Tetragonal Hf3Nb3CN5 from first principles

This crystal was built from Ta3Nb3CN5 (P4mm; itself made from NbN by substitution) by replacing Ta by Hf.

The geometry is from PBEsol (Quantum ESPRESSO, 50 Ry cutoff) under symmetry constraints. Values from the machine-learned potential PET-OMat-S, r2SCAN (VASP) and rev-vdW-DF2 (VASP) follow a separate relaxation.

Computing times, on virtual CPUs of a shared server
Method | k-points | One run
PBEsol (Quantum ESPRESSO) | 11×11×3 | 4.3 min on 8 CPUs
rev-vdW-DF2 (VASP) | 11×11×3 | not given
r2SCAN (VASP) | 11×11×3 | not given
PET-OMat-S | n/a | under 1 s on 1 CPU
One run is the wall time to compute the 12-atom cell from scratch, at fixed geometry with those k-points, plus any analysis of its bands, orbitals and charges, which differs between methods.

A machine-learned potential finds that this structure, once disturbed, distorts and gains at least 12 meV per atom. The formation energy's elemental references include diamond-cubic C. The density of states is a broadened average over interpolated bands, and can be 20% or more from the value at the Fermi level itself.

The crystal is tetragonal (P4mm). Its primitive cell in extended XYZ format, in Å:
12
Lattice="3.1506 0 0 0 3.1506 0 0 0 13.3746" pbc="T T T"
C 0 0 8.887
N 0 0 0.038
N 1.575 1.575 2.223
N 0 0 4.467
N 1.575 1.575 6.692
N 1.575 1.575 11.121
Nb 1.575 1.575 4.524
Nb 0 0 6.672
Nb 0 0 11.099
Hf 0 0 2.3
Hf 1.575 1.575 8.911
Hf 1.575 1.575 13.313

Method | Formation energy (eV/atom) | Volume per atom (Å³) | Density of states within 0.4 eV of E_F (states/eV per atom)
PBEsol | −1.455 | 11.06 | 0.37
PET-OMat-S | −1.282 | 11.51 | n/a
r2SCAN | n/a | 11.42 | 0.33
rev-vdW-DF2 | −1.410 | 11.35 | 0.38

It has no band gap in PBEsol, and the states at the Fermi level are mainly Nb d and Hf d.

At 0 K, PET-OMat-S finds almost no stiffness against one strain.